Hexagonal TaNb2P3 from first principles

TaNb2P3 was modelled from WMo2P3 (P-6m2; itself made from MoP by substitution) by replacing W by Ta, then replacing Mo by Nb.

Method
The DFT code relaxed the cell in PBE, with the DFT code's soft PAW datasets, plane waves to 420 eV, Gaussian smearing of 0.1 eV. A copy was also relaxed with the machine-learned potential SevenNet-l3i5.

Computing times, on virtual CPUs of a shared Intel Xeon (Granite Rapids) server
Method | k-points | One run
PBE | 14×14×4 | 64 s on 1 CPU
r2SCAN+SOC | 14×14×4 | 5.6 min on 1 CPU
SevenNet-l3i5 | n/a | under 1 s on 1 CPU
One run is the wall time to compute the 6-atom cell from scratch, at fixed geometry with those k-points, plus any analysis of its bands, orbitals and charges, which differs between methods.

The density of states is a broadened average over interpolated bands, and can be 20% or more from the value at the Fermi level itself. The formation energy's elemental references include orthorhombic P.

Structure
The crystal is hexagonal (P-6m2). Its primitive cell in POSCAR format:
TaNb2P3
1.0
3.3266 0 0
-1.6633 2.8809 0
0 0 10.0192
P Nb Ta
3 2 1
Direct
0.3333 0.6667 0
0.3333 0.6667 0.3334
0.3333 0.6667 0.6666
0 0 0.8332
0 0 0.1668
0 0 0.5

Stability
At 0 K, PBE finds no imaginary vibration at the zone centre.

Properties
Property | PBE | SevenNet-l3i5
Formation energy (eV/atom) | −1.006 | −1.008
Volume per atom (Å³) | 16.00 | 16.04
Bulk modulus (GPa) | 190 | 196
Density of states at E_F (states/eV per atom) | 0.21 | n/a
Shear modulus (GPa) | 119 | 124
Highest phonon at Γ (cm⁻¹) | 387 | 375

It has no band gap in PBE, and the states at the Fermi level are mainly Nb d and Ta d.